Relaxed structures from a DFT study of C on Al's site in AlAs (F-43m)

They can include metastable forms, forms that only their symmetry keeps from distorting, and reference structures, such as a clean host or a free molecule. Many lattices were held, and may come from another functional.

A supercell with the defect (31 Al, 32 As and 1 C atoms, charge -1), relaxed in r2SCAN:
64
Lattice="0 11.3537 0 -11.3537 0 0 0 0 11.3537" pbc="T T T"
Al -5.676 0 0
C 0.001 0 0
Al -8.571 2.782 0.014
Al -5.676 5.677 0
Al 0.001 5.677 0
Al -2.781 8.572 0.014
As -10.064 1.289 1.289
As -1.289 10.065 1.289
As -4.251 1.418 1.418
As -7.115 4.238 1.408
As -1.417 4.252 1.418
As -9.935 7.102 1.418
As -4.237 7.116 1.408
As -7.102 9.936 1.418
Al -8.571 0.014 2.782
Al -11.339 2.782 2.782
Al -5.682 2.834 2.834
Al -8.52 5.671 2.834
Al -2.833 5.683 2.834
Al -5.67 8.52 2.834
Al -0.013 8.572 2.782
Al -2.782 11.34 2.782
As -7.115 1.408 4.238
As -9.946 4.238 4.238
As -1.407 7.116 4.238
As -4.237 9.946 4.238
As -1.417 1.418 4.252
As -4.255 4.256 4.256
As -7.098 7.098 4.256
As -9.935 9.936 4.252
Al -5.676 0 5.677
Al 0.001 0 5.677
Al -8.52 2.834 5.671
Al -2.833 2.834 5.683
Al -5.676 5.677 5.677
Al 0 5.677 5.677
Al -8.52 8.52 5.683
Al -2.833 8.52 5.671
As -9.935 1.418 7.102
As -4.237 1.408 7.116
As -1.407 4.238 7.116
As -7.098 4.256 7.098
As -9.946 7.116 7.116
As -4.255 7.098 7.098
As -7.115 9.946 7.116
As -1.417 9.936 7.102
Al -5.67 2.834 8.52
Al -8.52 5.683 8.52
Al -2.833 5.671 8.52
Al -5.682 8.52 8.52
Al -2.781 0.014 8.572
Al -0.014 2.782 8.572
Al -11.339 8.572 8.572
Al -8.571 11.34 8.572
As -7.102 1.418 9.936
As -4.237 4.238 9.946
As -9.935 4.252 9.936
As -7.115 7.116 9.946
As -1.417 7.102 9.936
As -4.251 9.936 9.936
As -1.289 1.289 10.065
As -10.064 10.065 10.065
Al -2.782 2.782 11.34
Al -8.571 8.572 11.34

A supercell with the defect (107 Al, 108 As and 1 C atoms, charge -1), relaxed in r2SCAN:
216
Lattice="0 17.0306 0 -17.0306 0 0 0 0 17.0306" pbc="T T T"
Al -11.365 0 0
Al -5.666 0 0
C 0 0 0
Al -14.256 2.774 0.014
Al -8.515 2.834 0
Al -11.371 5.66 0.004
Al 0 5.666 0
Al -14.196 8.515 0
Al -8.515 8.515 0
Al -2.834 8.515 0
Al -5.66 11.371 0.004
Al 0 11.365 0
Al -8.515 14.196 0
Al -2.774 14.256 0.014
As -15.745 1.286 1.286
As -1.286 15.745 1.286
As -9.938 1.418 1.418
As -4.247 1.416 1.416
As -12.803 4.227 1.406
As -1.416 4.246 1.416
As -7.093 4.254 1.418
As -15.612 7.092 1.418
As -9.941 7.09 1.415
As -4.254 7.093 1.418
As -12.777 9.938 1.418
As -7.09 9.941 1.415
As -1.418 9.938 1.418
As -15.614 12.784 1.416
As -9.938 12.776 1.418
As -4.228 12.803 1.406
As -12.784 15.614 1.416
As -7.093 15.612 1.418
Al -14.256 0.014 2.774
Al -8.515 0 2.834
Al -17.017 2.774 2.774
Al -11.37 2.833 2.833
Al -5.667 2.831 2.831
Al -14.197 5.66 2.833
Al -8.516 5.673 2.835
Al -2.831 5.667 2.831
Al -11.358 8.514 2.835
Al -5.673 8.516 2.835
Al 0 8.515 2.834
Al -14.199 11.363 2.831
Al -8.514 11.358 2.835
Al -2.833 11.37 2.833
Al -11.363 14.2 2.831
Al -5.66 14.197 2.833
Al -0.014 14.256 2.774
Al -2.774 17.017 2.774
As -12.803 1.406 4.228
As -1.416 1.416 4.247
As -15.624 4.227 4.228
As -1.406 12.803 4.228
As -15.614 15.614 4.247
As -4.228 15.624 4.228
As -7.093 1.418 4.254
As -9.94 4.252 4.252
As -4.255 4.255 4.255
As -12.779 7.091 4.252
As -7.096 7.095 4.255
As -1.418 7.093 4.254
As -15.613 9.938 4.254
As -9.935 9.935 4.255
As -4.252 9.94 4.252
As -12.775 12.775 4.255
As -7.091 12.778 4.252
As -9.938 15.613 4.254
Al -11.371 0.004 5.66
Al 0 0 5.666
Al -14.197 2.833 5.66
Al -8.516 2.835 5.673
Al -2.831 2.831 5.667
Al -17.027 5.66 5.66
Al -11.357 5.674 5.673
Al -5.674 5.674 5.674
Al -14.196 8.514 5.673
Al -8.515 8.515 5.675
Al -2.835 8.516 5.673
Al -11.356 11.357 5.674
Al -5.673 11.357 5.673
Al -0.004 11.371 5.66
Al -14.199 14.2 5.667
Al -8.514 14.196 5.673
Al -2.833 14.197 5.66
Al -5.66 17.027 5.66
As -15.612 1.418 7.093
As -9.941 1.415 7.09
As -4.254 1.418 7.093
As -12.779 4.252 7.091
As -7.096 4.255 7.096
As -1.418 4.254 7.093
As -15.615 7.09 7.09
As -9.936 7.095 7.095
As -4.255 7.095 7.096
As -12.776 9.935 7.096
As -7.095 9.936 7.095
As -1.415 9.941 7.09
As -15.613 12.776 7.093
As -9.935 12.776 7.096
As -4.252 12.778 7.091
As -12.777 15.613 7.093
As -7.09 15.615 7.09
As -1.418 15.612 7.093
Al -14.196 0 8.515
Al -8.515 0 8.515
Al -2.834 0 8.515
Al -11.358 2.835 8.514
Al -5.673 2.835 8.516
Al 0 2.834 8.515
Al -14.196 5.673 8.514
Al -8.515 5.675 8.515
Al -2.835 5.673 8.516
Al -11.356 8.515 8.515
Al -5.675 8.515 8.515
Al 0 8.515 8.515
Al -14.196 11.358 8.516
Al -8.515 11.356 8.515
Al -2.835 11.358 8.514
Al -11.358 14.196 8.516
Al -5.673 14.196 8.514
Al 0 14.196 8.515
As -12.777 1.418 9.938
As -7.09 1.415 9.941
As -1.418 1.418 9.938
As -15.613 4.254 9.938
As -9.935 4.255 9.935
As -4.252 4.252 9.94
As -12.776 7.095 9.935
As -7.095 7.095 9.936
As -1.415 7.09 9.941
As -15.615 9.941 9.941
As -9.936 9.936 9.936
As -4.255 9.935 9.935
As -12.779 12.778 9.94
As -7.096 12.776 9.935
As -1.418 12.776 9.938
As -15.612 15.612 9.938
As -9.941 15.615 9.941
As -4.254 15.613 9.938
Al -5.66 0.004 11.371
Al 0 0 11.365
Al -14.199 2.831 11.363
Al -8.514 2.835 11.358
Al -2.833 2.833 11.37
Al -11.356 5.674 11.356
Al -5.673 5.674 11.357
Al -0.004 5.66 11.371
Al -14.196 8.516 11.358
Al -8.515 8.515 11.356
Al -2.835 8.514 11.358
Al -17.027 11.371 11.371
Al -11.357 11.357 11.357
Al -5.674 11.357 11.356
Al -14.197 14.197 11.37
Al -8.516 14.196 11.358
Al -2.831 14.2 11.363
Al -11.371 17.027 11.371
As -15.614 1.416 12.784
As -9.938 1.418 12.777
As -4.228 1.406 12.803
As -1.406 4.227 12.803
As -12.775 4.255 12.775
As -7.091 4.252 12.779
As -15.613 7.093 12.777
As -9.935 7.095 12.776
As -4.252 7.091 12.779
As -12.779 9.94 12.779
As -7.096 9.935 12.776
As -1.418 9.938 12.777
As -15.624 12.803 12.803
As -9.94 12.778 12.779
As -4.255 12.775 12.775
As -12.803 15.624 12.803
As -7.093 15.613 12.777
As -1.416 15.614 12.784
Al -8.515 0 14.196
Al -11.363 2.831 14.199
Al -5.66 2.833 14.197
Al -14.199 5.667 14.199
Al -8.514 5.673 14.196
Al -2.833 5.66 14.197
Al -11.358 8.516 14.196
Al -5.673 8.514 14.196
Al 0 8.515 14.196
Al -14.197 11.37 14.197
Al -8.516 11.358 14.196
Al -2.831 11.363 14.199
Al -11.37 14.197 14.197
Al -5.667 14.2 14.199
Al -2.774 0.014 14.256
Al -0.014 2.774 14.256
Al -17.017 14.256 14.256
Al -14.256 17.017 14.256
As -12.784 1.416 15.614
As -7.093 1.418 15.612
As -15.614 4.246 15.614
As -4.228 4.227 15.624
As -9.938 4.254 15.613
As -12.777 7.093 15.613
As -7.09 7.09 15.616
As -1.418 7.092 15.612
As -15.612 9.938 15.612
As -9.941 9.941 15.616
As -4.254 9.938 15.613
As -12.803 12.803 15.624
As -7.093 12.776 15.613
As -1.416 12.784 15.614
As -9.938 15.612 15.612
As -4.247 15.614 15.614
As -1.286 1.286 15.745
As -15.745 15.745 15.745
Al -2.774 2.774 17.017
Al -5.66 5.66 17.027
Al -11.371 11.371 17.027
Al -14.256 14.256 17.017

A supercell with the defect (31 Al, 32 As and 1 C atoms, charge -1), relaxed in HSE06 with r2SCAN's correction to the forces for the k-mesh:
64
Lattice="0 11.3524 0 -11.3524 0 0 0 0 11.3524" pbc="T T T"
Al -5.677 0 0
C -0.001 -0.001 0
Al -8.576 2.776 0.016
Al -5.675 5.678 -0.001
Al 0 5.676 0
Al -2.775 8.577 0.008
As -10.08 1.272 1.28
As -1.272 10.081 1.272
As -4.252 1.418 1.418
As -7.118 4.234 1.407
As -1.418 4.249 1.418
As -9.934 7.1 1.417
As -4.233 7.12 1.405
As -7.103 9.935 1.418
Al -8.574 0.015 2.779
Al -11.337 2.778 2.779
Al -5.683 2.834 2.834
Al -8.518 5.669 2.834
Al -2.832 5.684 2.832
Al -5.668 8.521 2.832
Al -0.008 8.577 2.775
Al -2.775 11.345 2.775
As -7.117 1.406 4.237
As -9.946 4.235 4.237
As -1.405 7.12 4.233
As -4.233 9.947 4.233
As -1.417 1.418 4.253
As -4.255 4.256 4.255
As -7.097 7.098 4.255
As -9.934 9.935 4.253
Al -5.675 0.001 5.675
Al 0 0 5.677
Al -8.519 2.833 5.67
Al -2.834 2.834 5.683
Al -5.676 5.677 5.676
Al 0.001 5.678 5.675
Al -8.518 8.519 5.683
Al -2.832 8.521 5.668
As -9.936 1.416 7.104
As -4.237 1.406 7.117
As -1.407 4.234 7.118
As -7.098 4.255 7.098
As -9.946 7.115 7.117
As -4.255 7.098 7.097
As -7.118 9.946 7.118
As -1.418 9.935 7.103
Al -5.67 2.833 8.519
Al -8.519 5.682 8.519
Al -2.834 5.669 8.518
Al -5.683 8.519 8.518
Al -2.779 0.015 8.574
Al -0.016 2.776 8.576
Al -11.337 8.574 8.574
Al -8.576 11.337 8.576
As -7.104 1.416 9.936
As -9.936 4.249 9.936
As -4.237 4.235 9.946
As -7.117 7.115 9.946
As -1.417 7.1 9.934
As -4.252 9.935 9.934
As -1.28 1.272 10.08
As -10.08 10.072 10.08
Al -2.779 2.778 11.337
Al -8.574 8.574 11.337

A supercell with the defect (31 Al, 32 As and 1 C atoms, charge -1), relaxed in PBEsol with r2SCAN's correction to the forces for the k-mesh:
64
Lattice="0 11.3638 0 -11.3638 0 0 0 0 11.3638" pbc="T T T"
Al -5.681 0 0
C 0 0 0
Al -8.588 2.776 0.013
Al -5.681 5.682 0
Al 0 5.682 0
Al -2.775 8.589 0.013
As -10.105 1.259 1.26
As -1.26 10.104 1.26
As -4.255 1.419 1.42
As -7.128 4.236 1.406
As -1.42 4.255 1.42
As -9.945 7.108 1.42
As -4.236 7.127 1.406
As -7.109 9.944 1.42
Al -8.588 0.014 2.775
Al -11.35 2.776 2.775
Al -5.69 2.837 2.836
Al -8.527 5.674 2.836
Al -2.836 5.691 2.836
Al -5.673 8.528 2.836
Al -0.013 8.589 2.775
Al -2.775 11.351 2.775
As -7.128 1.405 4.236
As -9.959 4.236 4.236
As -1.406 7.127 4.236
As -4.236 9.958 4.236
As -1.42 1.419 4.255
As -4.259 4.258 4.259
As -7.105 7.104 4.259
As -9.945 9.944 4.255
Al -5.681 0 5.681
Al 0 0 5.681
Al -8.527 2.837 5.673
Al -2.836 2.837 5.69
Al -5.681 5.682 5.681
Al 0 5.682 5.681
Al -8.527 8.528 5.69
Al -2.836 8.528 5.673
As -9.945 1.419 7.109
As -4.236 1.405 7.128
As -1.406 4.236 7.128
As -7.105 4.258 7.105
As -9.959 7.127 7.128
As -4.259 7.104 7.105
As -1.42 9.944 7.109
As -7.128 9.958 7.128
Al -5.673 2.837 8.527
Al -8.527 5.691 8.527
Al -2.836 5.674 8.527
Al -5.69 8.528 8.527
Al -2.775 0.014 8.588
Al -0.013 2.776 8.588
Al -11.35 8.589 8.588
Al -8.588 11.351 8.588
As -7.109 1.419 9.945
As -9.945 4.255 9.945
As -1.42 7.108 9.945
As -4.255 9.944 9.945
As -4.236 4.236 9.959
As -7.128 7.127 9.959
As -1.26 1.259 10.105
As -10.105 10.104 10.105
Al -2.775 2.776 11.35
Al -8.588 8.589 11.35
